Relaxed structures: SrGeN2

Films of SrGeN2 with (110) faces were cut to different thicknesses. Each has the bulk's composition, and bare surfaces. Indices refer to the conventional cell of the ordered crystal (I-42d). The in-plane lattice was held at the bulk's, and all atoms relaxed.

SrGeN2 (I-42d), relaxed in PBEsol (GPAW):
{"group": "I-42d", "cell": {"a": 5.66, "c": 7.13}, "sites": [["Ge", "4b", 0, 0, 0.5], ["N", "8d", 0.1554, 0.25, 0.625], ["Sr", "4a", 0, 0, 0]]}

The (110) surface of SrGeN2 (I-42d), 4.0 Å film, relaxed in HSE06 (VASP):
8
Lattice="5.3784 0.0624 0 -0.5583 5.3497 0 0 0 15.759" pbc="T T F"
N 5.083 1.867 6.675
Sr 2.333 2.728 6.678
Ge 0.003 0.199 7.255
N 1.017 4.677 7.408
N 3.706 4.709 8.351
Ge 2.692 0.23 8.504
N 2.393 1.836 9.084
Sr 5.023 2.759 9.081

The (110) surface of SrGeN2 (I-42d), 4.0 Å film, relaxed in PBEsol (GPAW):
8
Lattice="5.3599 0.0002 0 -0.618 5.3242 0 0 0 15.759" pbc="T T F"
N 5.037 1.836 6.667
Sr 2.305 2.67 6.679
Ge -0.012 0.194 7.234
N 0.967 4.617 7.346
N 3.647 4.617 8.413
Ge 2.668 0.194 8.525
N 2.357 1.836 9.092
Sr 4.985 2.67 9.08

The (110) surface of SrGeN2 (I-42d), 4.0 Å film, relaxed in r2SCAN (VASP):
8
Lattice="5.3789 0.0252 0 -0.5953 5.3459 0 0 0 15.759" pbc="T T F"
N 5.073 1.841 6.664
Sr 2.326 2.703 6.667
Ge -0.009 0.195 7.236
N 0.981 4.661 7.383
N 3.671 4.673 8.376
Ge 2.68 0.207 8.523
N 2.384 1.828 9.095
Sr 5.015 2.715 9.092

The (110) surface of SrGeN2 (I-42d), 6.0 Å film, relaxed in HSE06 (VASP):
12
Lattice="5.3784 0.0624 0 -0.5583 5.3497 0 0 0 17.7603" pbc="T T F"
N 5.096 1.772 6.493
Sr 2.284 2.42 6.515
Ge 0.095 0.206 7.286
N 1.192 4.757 7.335
N 3.916 5.048 8.705
Sr -0.17 2.797 8.88
Ge 2.086 5.33 8.88
N 2.153 1.766 9.055
N 1.62 4.377 10.425
Ge 2.604 2.825 10.474
Sr 4.551 5.254 11.246
N 4.141 2.622 11.267

The (110) surface of SrGeN2 (I-42d), 6.0 Å film, relaxed in PBEsol (GPAW):
12
Lattice="5.3599 0.0002 0 -0.618 5.3242 0 0 0 17.7603" pbc="T T F"
N 5.065 1.72 6.473
Sr 2.247 2.402 6.508
Ge 0.098 0.183 7.265
N 1.154 4.681 7.3
N 3.87 4.968 8.754
Sr -0.23 2.751 8.88
Ge 2.017 5.274 8.88
N 2.118 1.755 9.006
Ge 2.542 2.781 10.495
N 1.528 4.348 10.46
N 4.113 2.567 11.287
Sr 4.498 5.171 11.253

The (110) surface of SrGeN2 (I-42d), 6.0 Å film, relaxed in r2SCAN (VASP):
12
Lattice="5.3789 0.0252 0 -0.5953 5.3459 0 0 0 17.7603" pbc="T T F"
N 5.088 1.734 6.471
Sr 2.28 2.41 6.5
Ge 0.091 0.19 7.26
N 1.165 4.734 7.319
N 3.89 5.021 8.718
Sr -0.207 2.775 8.88
Ge 2.05 5.309 8.88
N 2.147 1.758 9.042
N 1.581 4.363 10.441
Ge 2.57 2.798 10.501
N 4.122 2.594 11.289
Sr 4.523 5.229 11.261

The (110) surface of SrGeN2 (I-42d), 8.0 Å film, relaxed in HSE06 (VASP):
16
Lattice="5.3784 0.0624 0 -0.5583 5.3497 0 0 0 19.7617" pbc="T T F"
N 5.145 1.827 6.475
Sr 2.252 2.517 6.6
Ge 0.093 0.239 7.248
N 1.147 4.739 7.423
N 3.856 5.051 8.584
Sr 5.064 2.881 8.812
Ge 2.069 5.343 8.948
N 2.064 1.759 9.191
N 1.785 4.433 10.571
Ge 2.348 2.668 10.814
Sr 5.343 0.206 10.95
N 4.136 2.376 11.177
N 1.426 2.064 12.338
Ge -0.187 2.913 12.514
Sr 1.973 5.192 13.162
N 4.866 4.502 13.287

The (110) surface of SrGeN2 (I-42d), 8.0 Å film, relaxed in PBEsol (GPAW):
16
Lattice="5.3599 0.0002 0 -0.618 5.3242 0 0 0 19.7617" pbc="T T F"
N 5.106 1.781 6.448
Sr 2.224 2.498 6.594
Ge 0.085 0.218 7.211
N 1.107 4.681 7.382
N 3.799 4.952 8.612
Sr 5.001 2.774 8.798
Ge 1.992 5.297 8.944
N 2.026 1.758 9.15
N 1.717 4.421 10.611
Ge 2.301 2.635 10.817
Sr 5.31 0.112 10.964
N 4.108 2.289 11.15
N 1.416 2.019 12.38
Ge -0.224 2.88 12.55
Sr 1.915 5.16 13.168
N 4.797 4.443 13.314

The (110) surface of SrGeN2 (I-42d), 8.0 Å film, relaxed in r2SCAN (VASP):
16
Lattice="5.3789 0.0252 0 -0.5953 5.3459 0 0 0 19.7617" pbc="T T F"
N 5.128 1.79 6.447
Sr 2.251 2.508 6.582
Ge 0.082 0.223 7.211
N 1.117 4.727 7.401
N 3.823 5.01 8.583
Sr 5.037 2.821 8.803
Ge 2.029 5.33 8.942
N 2.058 1.76 9.177
N 1.76 4.433 10.585
Ge 2.327 2.657 10.819
Sr 5.335 0.148 10.959
N 4.121 2.337 11.179
N 1.415 2.054 12.36
Ge -0.216 2.896 12.551
Sr 1.953 5.181 13.18
N 4.831 4.463 13.314
